Relaxed structures: InGa3N3As

In InGa3N3As, every In atom was replaced by Al or Sb. Each began in the structure of InGa3N3As, and the atoms and the lattice relaxed within its symmetry.

InGa3N3As (Cm), relaxed in r2SCAN+SOC:
{"group": "Cm", "cell": {"a": 12.718, "b": 3.511, "c": 5.994, "beta": 116.46}, "sites": [["As", "2a", 0.0642, 0, 0.3722], ["Ga", "2a", 0.2492, 0.5, 0.0921], ["Ga", "2a", 0.2678, 0, 0.594], ["Ga", "2a", 0.4768, 0, 0.1122], ["In", "2a", 0.0039, 0, 0.7048], ["N", "2a", 0.0723, 0.5, 0.9266], ["N", "2a", 0.3033, 0, 0.9652], ["N", "2a", 0.3126, 0.5, 0.4831]]}

InGa3N3As (Cm), relaxed in HSE06:
{"group": "Cm", "cell": {"a": 12.701, "b": 3.513, "c": 5.987, "beta": 116.45}, "sites": [["As", "2a", 0.0644, 0, 0.3717], ["Ga", "2a", 0.2489, 0.5, 0.0923], ["Ga", "2a", 0.2683, 0, 0.5946], ["Ga", "2a", 0.4764, 0, 0.1121], ["In", "2a", 0.0044, 0, 0.7047], ["N", "2a", 0.0715, 0.5, 0.925], ["N", "2a", 0.3029, 0, 0.9656], ["N", "2a", 0.3132, 0.5, 0.4841]]}

InGa3N3As (Cm), relaxed in HISS:
{"group": "Cm", "cell": {"a": 12.613, "b": 3.488, "c": 5.94, "beta": 116.52}, "sites": [["As", "2a", 0.0643, 0, 0.3721], ["Ga", "2a", 0.2487, 0.5, 0.0919], ["Ga", "2a", 0.268, 0, 0.5938], ["Ga", "2a", 0.4768, 0, 0.1131], ["In", "2a", 0.0044, 0, 0.7048], ["N", "2a", 0.0713, 0.5, 0.9248], ["N", "2a", 0.3032, 0, 0.9657], ["N", "2a", 0.3133, 0.5, 0.4838]]}

AlGa3N3As (Cm), relaxed in HISS:
{"group": "Cm", "cell": {"a": 12.422, "b": 3.346, "c": 5.817, "beta": 117.86}, "sites": [["Al", "2a", 0.0001, 0, 0.2934], ["As", "2a", 0.0653, 0, 0.7324], ["Ga", "2a", 0.2476, 0.5, 0.4125], ["Ga", "2a", 0.2727, 0, 0.9515], ["Ga", "2a", 0.4781, 0, 0.8431], ["N", "2a", 0.0575, 0.5, 0.2253], ["N", "2a", 0.3012, 0, 0.6336], ["N", "2a", 0.3275, 0.5, 0.1582]]}

SbGa3N3As (Cm), relaxed in PBEsol:
{"group": "Cm", "cell": {"a": 12.847, "b": 3.468, "c": 5.783, "beta": 110.95}, "sites": [["As", "2a", 0.0648, 0, 0.3943], ["Ga", "2a", 0.2534, 0.5, 0.0772], ["Ga", "2a", 0.2675, 0, 0.5769], ["Ga", "2a", 0.4723, 0, 0.1257], ["N", "2a", 0.088, 0.5, 0.9374], ["N", "2a", 0.3006, 0.5, 0.4387], ["N", "2a", 0.3083, 0, 0.9543], ["Sb", "2a", 0.4951, 0.5, 0.7455]]}

SbGa3N3As (Cm), relaxed in r2SCAN+SOC:
{"group": "Cm", "cell": {"a": 12.941, "b": 3.464, "c": 5.793, "beta": 111.14}, "sites": [["As", "2a", 0.0637, 0, 0.3947], ["Ga", "2a", 0.254, 0.5, 0.078], ["Ga", "2a", 0.2664, 0, 0.5744], ["Ga", "2a", 0.4717, 0, 0.1255], ["N", "2a", 0.0892, 0.5, 0.9369], ["N", "2a", 0.2987, 0.5, 0.4376], ["N", "2a", 0.3085, 0, 0.9541], ["Sb", "2a", 0.4978, 0.5, 0.7488]]}

SbGa3N3As (Cm), relaxed in HSE06:
{"group": "Cm", "cell": {"a": 12.939, "b": 3.455, "c": 5.783, "beta": 110.92}, "sites": [["As", "2a", 0.064, 0, 0.3946], ["Ga", "2a", 0.2536, 0.5, 0.078], ["Ga", "2a", 0.2676, 0, 0.5745], ["Ga", "2a", 0.4703, 0, 0.1259], ["N", "2a", 0.0885, 0.5, 0.9361], ["N", "2a", 0.299, 0.5, 0.4373], ["N", "2a", 0.3081, 0, 0.9535], ["Sb", "2a", 0.499, 0.5, 0.7501]]}

SbGa3N3As (Cm), relaxed in HISS:
{"group": "Cm", "cell": {"a": 12.954, "b": 3.412, "c": 5.734, "beta": 110.71}, "sites": [["As", "2a", 0.0637, 0, 0.3938], ["Ga", "2a", 0.2536, 0.5, 0.0778], ["Ga", "2a", 0.2676, 0, 0.5717], ["Ga", "2a", 0.4676, 0, 0.1278], ["N", "2a", 0.0904, 0.5, 0.9364], ["N", "2a", 0.2964, 0.5, 0.4345], ["N", "2a", 0.3078, 0, 0.9523], ["Sb", "2a", 0.0029, 0, 0.7556]]}
